Relaxed structures: KNbO3

Hydrostatic pressure was applied to KNbO3. The atoms and the lattice relaxed at each pressure.

KNbO3 (Pm-3m), unstable to distortion according to a learned potential, relaxed in WC (ABINIT):
{"group": "Pm-3m", "cell": {"a": 3.987}, "sites": [["K", "1a", 0, 0, 0], ["Nb", "1b", 0.5, 0.5, 0.5], ["O", "3c", 0, 0.5, 0.5]]}

KNbO3 (Pm-3m), unstable to distortion according to a learned potential, relaxed in LAK (VASP):
{"group": "Pm-3m", "cell": {"a": 4.055}, "sites": [["K", "1a", 0, 0, 0], ["Nb", "1b", 0.5, 0.5, 0.5], ["O", "3c", 0, 0.5, 0.5]]}

KNbO3 (Pm-3m), at 4 GPa, relaxed in HSE06 (our DFT code):
{"group": "Pm-3m", "cell": {"a": 3.956}, "sites": [["K", "1a", 0, 0, 0], ["Nb", "1b", 0.5, 0.5, 0.5], ["O", "3c", 0, 0.5, 0.5]]}

KNbO3 (Pm-3m), at 4 GPa, relaxed in PBEsol (our DFT code):
{"group": "Pm-3m", "cell": {"a": 3.96}, "sites": [["K", "1a", 0, 0, 0], ["Nb", "1b", 0.5, 0.5, 0.5], ["O", "3c", 0, 0.5, 0.5]]}

KNbO3 (Pm-3m), at 4 GPa, relaxed in r2SCAN (our DFT code):
{"group": "Pm-3m", "cell": {"a": 3.97}, "sites": [["K", "1a", 0, 0, 0], ["Nb", "1b", 0.5, 0.5, 0.5], ["O", "3c", 0, 0.5, 0.5]]}

KNbO3 (Pm-3m), at 4 GPa, relaxed in WC (ABINIT):
{"group": "Pm-3m", "cell": {"a": 3.961}, "sites": [["K", "1a", 0, 0, 0], ["Nb", "1b", 0.5, 0.5, 0.5], ["O", "3c", 0, 0.5, 0.5]]}

KNbO3 (Pm-3m), at 4 GPa, relaxed in LAK (VASP):
{"group": "Pm-3m", "cell": {"a": 4.027}, "sites": [["K", "1a", 0, 0, 0], ["Nb", "1b", 0.5, 0.5, 0.5], ["O", "3c", 0, 0.5, 0.5]]}

KNbO3 (Pm-3m), at 8 GPa, relaxed in HSE06 (our DFT code):
{"group": "Pm-3m", "cell": {"a": 3.933}, "sites": [["K", "1a", 0, 0, 0], ["Nb", "1b", 0.5, 0.5, 0.5], ["O", "3c", 0, 0.5, 0.5]]}

KNbO3 (Pm-3m), at 8 GPa, relaxed in PBEsol (our DFT code):
{"group": "Pm-3m", "cell": {"a": 3.936}, "sites": [["K", "1a", 0, 0, 0], ["Nb", "1b", 0.5, 0.5, 0.5], ["O", "3c", 0, 0.5, 0.5]]}

KNbO3 (Pm-3m), at 8 GPa, relaxed in r2SCAN (our DFT code):
{"group": "Pm-3m", "cell": {"a": 3.946}, "sites": [["K", "1a", 0, 0, 0], ["Nb", "1b", 0.5, 0.5, 0.5], ["O", "3c", 0, 0.5, 0.5]]}

KNbO3 (Pm-3m), at 8 GPa, relaxed in WC (ABINIT):
{"group": "Pm-3m", "cell": {"a": 3.936}, "sites": [["K", "1a", 0, 0, 0], ["Nb", "1b", 0.5, 0.5, 0.5], ["O", "3c", 0, 0.5, 0.5]]}

KNbO3 (Pm-3m), at 8 GPa, relaxed in LAK (VASP):
{"group": "Pm-3m", "cell": {"a": 4.002}, "sites": [["K", "1a", 0, 0, 0], ["Nb", "1b", 0.5, 0.5, 0.5], ["O", "3c", 0, 0.5, 0.5]]}

KNbO3 (Pm-3m), at 12 GPa, relaxed in HSE06 (our DFT code):
{"group": "Pm-3m", "cell": {"a": 3.912}, "sites": [["K", "1a", 0, 0, 0], ["Nb", "1b", 0.5, 0.5, 0.5], ["O", "3c", 0, 0.5, 0.5]]}

KNbO3 (Pm-3m), at 12 GPa, relaxed in PBEsol (our DFT code):
{"group": "Pm-3m", "cell": {"a": 3.913}, "sites": [["K", "1a", 0, 0, 0], ["Nb", "1b", 0.5, 0.5, 0.5], ["O", "3c", 0, 0.5, 0.5]]}

KNbO3 (Pm-3m), at 12 GPa, relaxed in r2SCAN (our DFT code):
{"group": "Pm-3m", "cell": {"a": 3.924}, "sites": [["K", "1a", 0, 0, 0], ["Nb", "1b", 0.5, 0.5, 0.5], ["O", "3c", 0, 0.5, 0.5]]}

KNbO3 (Pm-3m), at 12 GPa, relaxed in WC (ABINIT):
{"group": "Pm-3m", "cell": {"a": 3.914}, "sites": [["K", "1a", 0, 0, 0], ["Nb", "1b", 0.5, 0.5, 0.5], ["O", "3c", 0, 0.5, 0.5]]}

KNbO3 (Pm-3m), at 12 GPa, relaxed in LAK (VASP):
{"group": "Pm-3m", "cell": {"a": 3.979}, "sites": [["K", "1a", 0, 0, 0], ["Nb", "1b", 0.5, 0.5, 0.5], ["O", "3c", 0, 0.5, 0.5]]}

KNbO3 (Pm-3m), at 16 GPa, relaxed in HSE06 (our DFT code):
{"group": "Pm-3m", "cell": {"a": 3.892}, "sites": [["K", "1a", 0, 0, 0], ["Nb", "1b", 0.5, 0.5, 0.5], ["O", "3c", 0, 0.5, 0.5]]}

KNbO3 (Pm-3m), at 16 GPa, relaxed in PBEsol (our DFT code):
{"group": "Pm-3m", "cell": {"a": 3.892}, "sites": [["K", "1a", 0, 0, 0], ["Nb", "1b", 0.5, 0.5, 0.5], ["O", "3c", 0, 0.5, 0.5]]}

KNbO3 (Pm-3m), at 16 GPa, relaxed in r2SCAN (our DFT code):
{"group": "Pm-3m", "cell": {"a": 3.904}, "sites": [["K", "1a", 0, 0, 0], ["Nb", "1b", 0.5, 0.5, 0.5], ["O", "3c", 0, 0.5, 0.5]]}

KNbO3 (Pm-3m), at 16 GPa, relaxed in WC (ABINIT):
{"group": "Pm-3m", "cell": {"a": 3.893}, "sites": [["K", "1a", 0, 0, 0], ["Nb", "1b", 0.5, 0.5, 0.5], ["O", "3c", 0, 0.5, 0.5]]}

KNbO3 (Pm-3m), at 16 GPa, relaxed in LAK (VASP):
{"group": "Pm-3m", "cell": {"a": 3.957}, "sites": [["K", "1a", 0, 0, 0], ["Nb", "1b", 0.5, 0.5, 0.5], ["O", "3c", 0, 0.5, 0.5]]}
